Relaxed structures: Ba2PbSnO6

In Ba2PbSnO6, every Ba atom was replaced by Ca or Sr. Each began in the structure of Ba2PbSnO6, and the atoms and the lattice relaxed within its symmetry.

Ba2PbSnO6 (P4/mmm), unstable to distortion according to a learned potential, relaxed in PBEsol (VASP):
{"group": "P4/mmm", "cell": {"a": 4.204, "c": 8.418}, "sites": [["Ba", "2h", 0.5, 0.5, 0.2557], ["O", "2e", 0, 0.5, 0.5], ["O", "2f", 0, 0.5, 0], ["O", "2g", 0, 0, 0.2583], ["Pb", "1a", 0, 0, 0], ["Sn", "1b", 0, 0, 0.5]]}

Sr2PbSnO6 (P4/mmm), unstable to distortion according to a learned potential, relaxed in PBEsol (VASP):
{"group": "P4/mmm", "cell": {"a": 4.147, "c": 8.307}, "sites": [["O", "2e", 0, 0.5, 0.5], ["O", "2f", 0, 0.5, 0], ["O", "2g", 0, 0, 0.2578], ["Pb", "1a", 0, 0, 0], ["Sn", "1b", 0, 0, 0.5], ["Sr", "2h", 0.5, 0.5, 0.2582]]}

Sr2PbSnO6 (P4/mmm), held on the lattice of Ba2PbSnO6, relaxed in PBEsol (VASP):
{"group": "P4/mmm", "cell": {"a": 4.203, "c": 8.418}, "sites": [["O", "2e", 0, 0.5, 0.5], ["O", "2f", 0, 0.5, 0], ["O", "2g", 0, 0, 0.2585], ["Pb", "1a", 0, 0, 0], ["Sn", "1b", 0, 0, 0.5], ["Sr", "2h", 0.5, 0.5, 0.2591]]}
